Relaxed structures: AgGaTe2

Films of AgGaTe2 with (110) faces were cut to different thicknesses. Each has the bulk's composition, and bare surfaces. The in-plane lattice was held at the bulk's, and all atoms relaxed.

The (110) surface of AgGaTe2 (I-42d), 4.5 Å film, relaxed in PBEsol (Quantum ESPRESSO):
8
Lattice="7.5173 -0.052 0 -2.2182 7.1828 0 0 0 15.3527" pbc="T T F"
Te 2.303 1.118 6
Te 5.078 4.524 6.659
Ga -1.769 7.057 7.202
Ag 2.553 3.371 7.458
Ag 1.443 6.962 7.895
Ga -0.66 3.465 8.15
Te 6.187 0.933 8.693
Te 1.194 4.71 9.352

The (110) surface of AgGaTe2 (I-42d), 6.7 Å film, relaxed in PBEsol (Quantum ESPRESSO):
12
Lattice="7.5173 -0.052 0 -2.2182 7.1828 0 0 0 17.5821" pbc="T T F"
Te 2.395 0.81 6.153
Te 5.272 4.471 6.596
Ga -1.895 7.037 7.25
Ag 2.909 3.201 7.331
Te 6 0.934 8.682
Ag 3.052 0.499 8.791
Ga 6.386 3.556 8.791
Te 1.268 4.734 8.9
Ga 2.882 3.298 10.332
Ag -1.794 7.04 10.251
Te 5.189 4.359 10.986
Te 2.565 1.038 11.429

The (110) surface of AgGaTe2 (I-42d), 8.9 Å film, relaxed in PBEsol (Quantum ESPRESSO):
16
Lattice="7.5173 -0.052 0 -2.2182 7.1828 0 0 0 19.8115" pbc="T T F"
Te 2.397 0.826 6.029
Te 5.299 4.52 6.592
Ag 2.954 3.186 7.185
Ga -1.818 7.083 7.259
Ag 3.394 0.184 8.499
Te 6.136 0.947 8.834
Ga 6.366 3.604 8.799
Te 1.337 4.555 8.878
Te 5.096 4.529 10.934
Te 2.377 0.973 10.978
Ga 2.607 3.63 11.012
Ag 7.153 0.158 11.312
Ag -0.805 3.212 12.627
Ga 1.94 7.057 12.552
Te 1.54 4.546 13.219
Te 6.155 0.8 13.782

The (110) surface of AgGaTe2 (I-42d), 11.1 Å film, relaxed in PBEsol (Quantum ESPRESSO):
20
Lattice="7.5173 -0.052 0 -2.2182 7.1828 0 0 0 22.041" pbc="T T F"
Te 2.398 0.773 5.982
Te 5.266 4.45 6.708
Ag 2.904 3.091 7.238
Ga -1.802 7.035 7.241
Ag 3.392 0.177 8.456
Te 6.14 0.881 8.779
Ga 6.358 3.526 8.898
Te 1.299 4.543 8.873
Ag 7.478 -0.023 11.02
Te 2.543 0.999 10.971
Ga 2.532 3.653 11.02
Te 5.077 4.408 11.07
Ga 3.757 0.026 13.143
Te 1.323 4.577 13.168
Te 6.227 0.998 13.262
Ag 6.109 3.832 13.585
Ag 3.177 3.458 14.803
Ga -1.956 6.827 14.8
Te 2.557 0.805 15.333
Te 5.251 4.612 16.059
